Computed properties of LaCrCl6 (Fm-3m)

LaCrCl6 was built from LaCrF6 (Fm-3m) by replacing F by Cl.

We optimised the atoms and lattice with plane-wave HSE06 in our DFT code, keeping the symmetry. We then ran PBEsol+U (VASP; U = 3.5 eV on Cr d) on the result. For comparison we relaxed it with r2SCAN (our DFT code).

Computing times, on virtual CPUs of a shared AMD EPYC server
Method | k-points | One run
HSE06 (our DFT code) | 5×5×5 | 45 s on 6 CPUs
HSE06 (VASP) | 3×3×3 | not given
r2SCAN (our DFT code) | 5×5×5 | 45 s on 1 CPU
PBEsol+U (VASP) | 5×5×5 | not given
r2SCAN+rVV10 (our DFT code) | 5×5×5 | 32 s on 1 CPU
RS-DDH (our DFT code) | 3×3×3 | 40 s on 2 CPUs
PBEsol+DMFT (w2dynamics) | 6×6×6 | not given
One run is the wall time to compute the 8-atom cell from scratch, at fixed geometry with those k-points, plus any analysis of its bands, orbitals and charges, which differs between methods. One run of RS-DDH (our DFT code) leaves out the run for its permittivity. Semilocal runs correct the energies, forces and stresses of HSE06 (VASP) for a coarse k-mesh, and a single run's time leaves them out. DMFT's k-points and times are for primitive cells, which can have fewer atoms, and one run covers its bands and all the iterations of its loop.

A machine-learned potential finds that this structure, once disturbed, distorts and gains at least 44 meV per atom. Bulk LaCrCl6 was computed with parallel spins. At its relaxed geometry under PBEsol, the lower of two antiparallel starts ends within 15 meV per magnetic atom, so the true order is left open.

The crystal is cubic (Fm-3m). Its primitive cell in POSCAR format:
LaCrCl6
1.0
0 5.1153 5.1153
5.1153 0 5.1153
5.1153 5.1153 0
Cl Cr La
6 1 1
Direct
0.7295 0.2705 0.2705
0.2705 0.7295 0.7295
0.2705 0.7295 0.2705
0.7295 0.2705 0.7295
0.2705 0.2705 0.7295
0.7295 0.7295 0.2705
0.5 0.5 0.5
0 0 0

La has 6 Cl at 2.77 Å; Cr has 6 Cl at 2.35 Å.

At 0 K, PBEsol in our DFT code finds it unstable, with imaginary vibration at the zone centre (down to 43i cm⁻¹).

Property | HSE06 | r2SCAN | PBEsol+U
Band gap (eV) | 3.26 | 2.21 | 1.88
Formation energy (eV/atom) | −1.877 | −1.970 | n/a
Spin moment per atom (μB) | 0.38 | 0.38 | 0.38
Volume per atom (Å³) | 33.46 | 33.52 | n/a
Harmonic-mean hole mass (m_e) | n/a | 3.35 | n/a

In HSE06 the valence edge is mainly Cl p; the conduction edge is mainly Cr d. The hybrid RS-DDH in our DFT code disagrees on the band gap, giving 4.23 eV. mBJ in the program VASP has no result, as it failed a test of convergence. Dynamical mean-field theory (PBEsol+DMFT in w2dynamics; U = 5.7 eV and J = 0.7 eV on Cr d; a static U of 4 eV on Cl p; no 4f states) describes the paramagnet at 600 K. Such results depend on U and J, and a gap is typically 0.6 eV off. The paramagnet is an insulator, whose states are 68% Cr d just below the gap and 68% just above. It has a gap of about 2.0 eV and unscreened d moments of up to 3.0 μB.